Relaxed structures: GeSi3C4

In GeSi3C4, every Ge atom was replaced by Sn or Ta. Each began in the structure of GeSi3C4, and the atoms and the lattice relaxed within its symmetry.

GeSi3C4 (Pm), unstable to distortion according to a learned potential, relaxed in PBEsol (VASP):
{"group": "Pm", "cell": {"a": 6.306, "b": 2.728, "c": 6.885, "beta": 99.22}, "sites": [["C", "1a", 0.057, 0, 0.993], ["C", "1a", 0.0622, 0, 0.7827], ["C", "1a", 0.3342, 0, 0.3881], ["C", "1b", 0.0855, 0.5, 0.6924], ["Ge", "1b", 0.8922, 0.5, 0.1359], ["Si", "1a", 0.3417, 0, 0.13], ["Si", "1b", 0.1872, 0.5, 0.4542], ["Si", "1b", 0.5402, 0.5, 0.9237]]}

TaSi3C4 (Pm), held on the lattice of GeSi3C4, relaxed in PBEsol (VASP):
{"group": "Pm", "cell": {"a": 6.297, "b": 2.728, "c": 6.882, "beta": 99.17}, "sites": [["C", "1a", 0.0037, 0, 0.9629], ["C", "1a", 0.0458, 0, 0.765], ["C", "1a", 0.2277, 0, 0.337], ["C", "1b", 0.0828, 0.5, 0.6799], ["Si", "1a", 0.3085, 0, 0.0888], ["Si", "1b", 0.2842, 0.5, 0.5148], ["Si", "1b", 0.5833, 0.5, 0.9654], ["Ta", "1b", 0.964, 0.5, 0.1862]]}
